Relaxed structures: Ru3Co7Cu4

The amount of Pd in Ru3Co7Cu4 was varied, by putting it in place of one Cu atom (next to 3 Co, 6 Cu and 3 Ru) in cells of 42 and 14 atoms. In each cell the atoms and the lattice relaxed.

Ru3Co7Cu4 (P3m1), spin-polarized, relaxed in r2SCAN:
{"group": "P3m1", "cell": {"a": 2.574, "c": 28.773}, "sites": [["Co", "1a", 0, 0, 0.5347], ["Co", "1a", 0, 0, 0.9664], ["Co", "1c", "2/3", "1/3", 0.0326], ["Co", "1c", "2/3", "1/3", 0.3236], ["Co", "1c", "2/3", "1/3", 0.4676], ["Co", "1c", "2/3", "1/3", 0.6017], ["Co", "1c", "2/3", "1/3", 0.897], ["Cu", "1a", 0, 0, 0.1043], ["Cu", "1a", 0, 0, 0.3957], ["Cu", "1a", 0, 0, 0.6735], ["Cu", "1c", "2/3", "1/3", 0.1756], ["Ru", "1a", 0, 0, 0.2525], ["Ru", "1a", 0, 0, 0.8244], ["Ru", "1c", "2/3", "1/3", 0.7507]]}

Pd substituting for Cu (next to 3 Co, 6 Cu and 3 Ru) in Ru3Co7Cu4 (P3m1), 8.33% Pd, spin-polarized, relaxed in PBEsol:
{"group": "P31m", "cell": {"a": 4.439, "c": 28.485}, "sites": [["Co", "1a", 0, 0, 0.5329], ["Co", "1a", 0, 0, 0.9671], ["Co", "2b", "1/3", "2/3", 0.5323], ["Co", "2b", "1/3", "2/3", 0.967], ["Co", "3c", 0, 0.6601, 0.5994], ["Co", "3c", 0, 0.6665, 0.0334], ["Co", "3c", 0, 0.6666, 0.3228], ["Co", "3c", 0, 0.6668, 0.8985], ["Co", "3c", 0, 0.6674, 0.4656], ["Cu", "1a", 0, 0, 0.1048], ["Cu", "1a", 0, 0, 0.3941], ["Cu", "2b", "1/3", "2/3", 0.1048], ["Cu", "2b", "1/3", "2/3", 0.3942], ["Cu", "2b", "1/3", "2/3", 0.6731], ["Cu", "3c", 0, 0.6666, 0.1767], ["Pd", "1a", 0, 0, 0.6723], ["Ru", "1a", 0, 0, 0.2538], ["Ru", "1a", 0, 0, 0.8262], ["Ru", "2b", "1/3", "2/3", 0.2538], ["Ru", "2b", "1/3", "2/3", 0.8262], ["Ru", "3c", 0, 0.6662, 0.7521]]}

Pd substituting for Cu (next to 3 Co, 6 Cu and 3 Ru) in Ru3Co7Cu4 (P3m1), 8.33% Pd, spin-polarized, relaxed in r2SCAN:
{"group": "P31m", "cell": {"a": 4.467, "c": 28.845}, "sites": [["Co", "1a", 0, 0, 0.5338], ["Co", "1a", 0, 0, 0.9673], ["Co", "2b", "1/3", "2/3", 0.5328], ["Co", "2b", "1/3", "2/3", 0.9673], ["Co", "3c", 0, 0.657, 0.6001], ["Co", "3c", 0, 0.6666, 0.0331], ["Co", "3c", 0, 0.6667, 0.3229], ["Co", "3c", 0, 0.6671, 0.8983], ["Co", "3c", 0, 0.668, 0.4665], ["Cu", "1a", 0, 0, 0.1044], ["Cu", "1a", 0, 0, 0.3948], ["Cu", "2b", "1/3", "2/3", 0.1045], ["Cu", "2b", "1/3", "2/3", 0.3949], ["Cu", "2b", "1/3", "2/3", 0.674], ["Cu", "3c", 0, 0.6667, 0.1754], ["Pd", "1a", 0, 0, 0.6725], ["Ru", "1a", 0, 0, 0.252], ["Ru", "1a", 0, 0, 0.8258], ["Ru", "2b", "1/3", "2/3", 0.252], ["Ru", "2b", "1/3", "2/3", 0.8259], ["Ru", "3c", 0, 0.6662, 0.7526]]}

Pd substituting for Cu (next to 3 Co, 6 Cu and 3 Ru) in Ru3Co7Cu4 (P3m1), 25% Pd, spin-polarized, relaxed in PBEsol:
14
Lattice="2.5794 0 0 -1.2897 2.2338 0 0 0 28.5153" pbc="T T T"
Co 1.29 0.745 0.974
Cu 0 0 3
Cu 1.29 0.745 5.038
Ru 0 0 7.221
Co 1.29 0.745 9.18
Cu 0 0 11.205
Co 1.29 0.745 13.231
Co 0 0 15.126
Co 1.29 0.745 17.032
Pd 0 0 19.187
Ru 1.29 0.745 21.519
Ru 0 0 23.619
Co 1.29 0.745 25.665
Co 0 0 27.61

Pd substituting for Cu (next to 3 Co, 6 Cu and 3 Ru) in Ru3Co7Cu4 (P3m1), 25% Pd, spin-polarized, relaxed in r2SCAN:
14
Lattice="2.5967 0 0 -1.2984 2.2488 0 0 0 28.8793" pbc="T T T"
Co 1.298 0.75 0.982
Cu 0 0 3.032
Cu 1.298 0.75 5.073
Ru 0 0 7.272
Co 1.298 0.75 9.302
Cu 0 0 11.369
Co 1.298 0.75 13.427
Co 0 0 15.335
Co 1.298 0.75 17.266
Pd 0 0 19.431
Ru 1.298 0.75 21.802
Ru 0 0 23.908
Co 1.298 0.75 25.987
Co 0 0 27.971
